Crystal record: Co2Ni3Cu2 (I4/mmm)

Co2Ni3Cu2 was derived from Co2Ag3Cu2 (Immm; itself made from Ag by substitution) by replacing Ag by Rh, then replacing Rh by Ni.

The geometry is from PBEsol (VASP, 500 eV cutoff) under symmetry constraints. Single-point runs followed with LAK (VASP). Values from the machine-learned potential PET-OMat-S follow a separate relaxation.

Computing times, on virtual CPUs of a shared Intel Xeon server
Method | k-points | One run
PBEsol (VASP) | 14×14×14 | 2.1 min on 16 CPUs
LAK (VASP) | 14×14×14 | 13 min on 16 CPUs
PET-OMat-S | n/a | under 1 s on 1 CPU
One run is the wall time to compute the 7-atom cell from scratch, at fixed geometry with those k-points, plus any analysis of its bands, orbitals and charges, which differs between methods.

The density of states is a broadened average over interpolated bands, and can be 20% or more from the value at the Fermi level itself. The spins were started parallel, and another order may lie lower.

Property | Method and value
Formation energy (eV/atom) | PBEsol gives 0.051, PET-OMat-S gives 0.045
Spin moment per atom (μB) | PBEsol gives 0.70, LAK gives 0.83
Volume per atom (Å³) | PBEsol gives 10.65, PET-OMat-S gives 11.09
Bulk modulus (GPa) | PET-OMat-S gives 180
Density of states at E_F (states/eV per atom) | PBEsol gives 1.03, LAK gives 0.87

It has no band gap in PBEsol, and the states at the Fermi level are mainly Ni d and Co d.

At 0 K, PET-OMat-S finds no imaginary vibration at the zone centre. In PBEsol it is unstable against its elements.

The crystal is tetragonal (I4/mmm). Its primitive cell in POSCAR format:
Co2Ni3Cu2
1.0
-2.4513 0 0
0 2.4513 0
1.2257 -1.2257 -12.4046
Co Cu Ni
2 2 3
Direct
0.8611 0.8611 0.7222
0.1389 0.1389 0.2778
0.2874 0.2874 0.5748
0.7126 0.7126 0.4252
0 0 0
0.4294 0.4294 0.8588
0.5706 0.5706 0.1412